Crystal record: HfVN2 (P3m1)

This crystal was modelled from HfZrN2 (P3m1; itself made from ZrN by substitution) by replacing Zr by V.

Quantum ESPRESSO relaxed the cell in PBE, with GBRV 1.5 ultrasoft PBE pseudopotentials, cutoffs of 45 Ry for the orbitals and 360 Ry for the density, and Gaussian smearing of 0.1 eV. A copy was also relaxed with the machine-learned potential MACE-MPA-0.

Computing times, on virtual CPUs of a shared server
Method | k-points | One run
PBE (Quantum ESPRESSO) | 10×10×2 | 3 min on 8 CPUs
r2SCAN (VASP) | 10×10×2 | not given
MACE-MPA-0 | n/a | under 1 s on 1 CPU
One run is the wall time to compute the 12-atom cell from scratch, at fixed geometry with those k-points, plus any analysis of its bands, orbitals and charges, which differs between methods.

The density of states is a broadened average over interpolated bands, and can be 20% or more from the value at the Fermi level itself.

data_HfVN2
_symmetry_space_group_name_H-M 'P3m1'
_symmetry_Int_Tables_number 156
_cell_length_a 3.126
_cell_length_b 3.126
_cell_length_c 14.642
_cell_angle_alpha 90
_cell_angle_beta 90
_cell_angle_gamma 120
loop_
_atom_site_label
_atom_site_fract_x
_atom_site_fract_y
_atom_site_fract_z
N1 0 0 0.9914
N2 0.3333 0.6667 0.165
N3 0.6667 0.3333 0.324
N4 0 0 0.5028
N5 0.3333 0.6667 0.6812
N6 0.6667 0.3333 0.836
V1 0 0 0.243
V2 0 0 0.7701
V3 0.3333 0.6667 0.9025
Hf1 0.6667 0.3333 0.0796
Hf2 0.3333 0.6667 0.4104
Hf3 0.6667 0.3333 0.594

Property | Method and value
Formation energy (eV/atom) | MACE-MPA-0 gives −1.410
Volume per atom (Å³) | PBE gives 10.32, MACE-MPA-0 gives 10.26
Bulk modulus (GPa) | MACE-MPA-0 gives 243
Density of states within 0.4 eV of E_F (states/eV per atom) | PBE gives 0.57

It has no band gap in PBE, and the states at the Fermi level are mainly V d.

At 0 K, MACE-MPA-0 finds it unstable, with imaginary vibration in a supercell of 48 atoms (down to 54i cm⁻¹).